Crystal record: Ga5BP6 (Pmm2)

Ga5BP6 was built from Ga5BAs6 (Pmm2; itself made from GaAs by substitution) by replacing As by P.

r2SCAN: meta-GGA DFT (our DFT code), gave the structure
HSE06: hybrid DFT (VASP), at the r2SCAN geometry

Computing times, on virtual CPUs of a shared AMD EPYC server
Method | k-points | One run
r2SCAN (our DFT code) | 7×3×5 | 63 s on 1 CPU
r2SCAN+D3(BJ)-ATM (our DFT code) | 7×3×5 | 32 s on 1 CPU
HLE17 (VASP) | 7×3×5 | not given
HSE06 (VASP) | 4×1×3 | not given
HISS+SOC (our DFT code) | 4×1×3 | 2.3 min on 2 CPUs
One run is the wall time to compute the 12-atom cell from scratch, at fixed geometry with those k-points, plus any analysis of its bands, orbitals and charges, which differs between methods.

The formation energy's elemental references include orthorhombic P. For the thermal conductivity, force constants were fitted to randomly displaced supercells, with k-meshes of their own, for the phonons' Boltzmann equation with three-phonon, four-phonon and isotope scattering. The crystal is perfect, ordered and at its 0 K volume, and conduction and scattering by electrons are left out. With r2SCAN or PBEsol, half of about 90 measured crystals came within a fifth and nine in ten within a factor of 2, not counting the softest and most anharmonic, for which no value is given. A random alloy can conduct several times less than an ordered one, and tens of times less if its masses differ widely. A learned potential lacks long-range dipole forces, and is typically 10 to 25% from DFT.

data_Ga5BP6
_symmetry_space_group_name_H-M 'Pmm2'
_symmetry_Int_Tables_number 25
_cell_length_a 3.738
_cell_length_b 11.267
_cell_length_c 5.315
_cell_angle_alpha 90
_cell_angle_beta 90
_cell_angle_gamma 90
loop_
_atom_site_label
_atom_site_fract_x
_atom_site_fract_y
_atom_site_fract_z
B1 0.5 0 0.5171
Ga1 0 0.152 0.0036
Ga2 0.5 0.3233 0.4965
Ga3 0 0.5 0.9944
P1 0.5 0.1442 0.7353
P2 0 0.3277 0.2362
P3 0.5 0.5 0.7362
P4 0 0 0.3092

At 0 K, r2SCAN finds no imaginary vibration at the zone centre.

Property | Method and value
Band gap (eV) | r2SCAN gives 1.22, HSE06 gives 1.74
Formation energy (eV/atom) | r2SCAN gives −0.426
Volume per atom (Å³) | r2SCAN gives 18.66
Mean lattice thermal conductivity at 300 K (W/(m K)) | r2SCAN gives 35.4

In r2SCAN the gap is direct; the valence edge is mainly P p. The tight-binding model GFN1-xTB disagrees on the volume per atom, giving 20.64 Å³.